Relaxed structures: GeSi2N4

Biaxial strain was applied to GeSi2N4 in the (001) plane. Positive strain is tensile. Indices refer to the conventional cell of the ordered crystal (P21/m). On the hexagonal axes of the simpler crystal in which Si and Ge aren't told apart, (001) is of the type {10-10}. The atoms and the rest of the lattice relaxed, so that the only stress is the imposed one.

GeSi2N4 (P21/m), -3% biaxial strain in the (001) plane, relaxed in PBEsol (VASP):
{"group": "P2_1/m", "cell": {"a": 7.51, "b": 2.876, "c": 7.855, "beta": 118.44}, "sites": [["Ge", "2e", 0.2317, 0.25, 0.8312], ["N", "2e", 0.0375, 0.75, 0.347], ["N", "2e", 0.2993, 0.75, 0.9875], ["N", "2e", 0.3282, 0.25, 0.3068], ["N", "2e", 0.3397, 0.25, 0.667], ["Si", "2e", 0.1793, 0.25, 0.4201], ["Si", "2e", 0.4015, 0.75, 0.2372]]}

GeSi2N4 (P21/m), -1.5% biaxial strain in the (001) plane, relaxed in PBEsol (VASP):
{"group": "P2_1/m", "cell": {"a": 7.626, "b": 2.92, "c": 7.813, "beta": 119.03}, "sites": [["Ge", "2e", 0.2323, 0.25, 0.8298], ["N", "2e", 0.039, 0.75, 0.3421], ["N", "2e", 0.3022, 0.75, 0.9856], ["N", "2e", 0.3304, 0.25, 0.305], ["N", "2e", 0.3382, 0.25, 0.6641], ["Si", "2e", 0.1788, 0.25, 0.4139], ["Si", "2e", 0.4047, 0.75, 0.2381]]}

GeSi2N4 (P21/m), +1.5% biaxial strain in the (001) plane, relaxed in PBEsol (VASP):
{"group": "P2_1/m", "cell": {"a": 7.734, "b": 3.009, "c": 7.763, "beta": 119.06}, "sites": [["Ge", "2e", 0.4056, 0.25, 0.2321], ["N", "2e", 0.0329, 0.25, 0.3344], ["N", "2e", 0.2906, 0.25, 0.9585], ["N", "2e", 0.3234, 0.75, 0.6642], ["N", "2e", 0.3247, 0.75, 0.3058], ["Si", "2e", 0.1707, 0.75, 0.41], ["Si", "2e", 0.2238, 0.75, 0.8219]]}

GeSi2N4 (P21/m), +3% biaxial strain in the (001) plane, relaxed in PBEsol (VASP):
{"group": "P2_1/m", "cell": {"a": 7.698, "b": 3.054, "c": 7.727, "beta": 117.74}, "sites": [["Ge", "2e", 0.4066, 0.25, 0.2314], ["N", "2e", 0.0362, 0.25, 0.3362], ["N", "2e", 0.2845, 0.25, 0.9575], ["N", "2e", 0.3223, 0.75, 0.6652], ["N", "2e", 0.328, 0.75, 0.3067], ["Si", "2e", 0.1725, 0.75, 0.4124], ["Si", "2e", 0.2183, 0.75, 0.822]]}

GeSi2N4 (P21/m), +3% biaxial strain in the (001) plane, other dimensions held, relaxed in PBEsol (VASP):
{"group": "P2_1/m", "cell": {"a": 7.83, "b": 3.054, "c": 7.858, "beta": 118.9}, "sites": [["Ge", "2e", 0.4052, 0.25, 0.2295], ["N", "2e", 0.0351, 0.25, 0.3348], ["N", "2e", 0.2883, 0.25, 0.9558], ["N", "2e", 0.323, 0.75, 0.6636], ["N", "2e", 0.3252, 0.75, 0.3039], ["Si", "2e", 0.1729, 0.75, 0.4097], ["Si", "2e", 0.2211, 0.75, 0.8192]]}
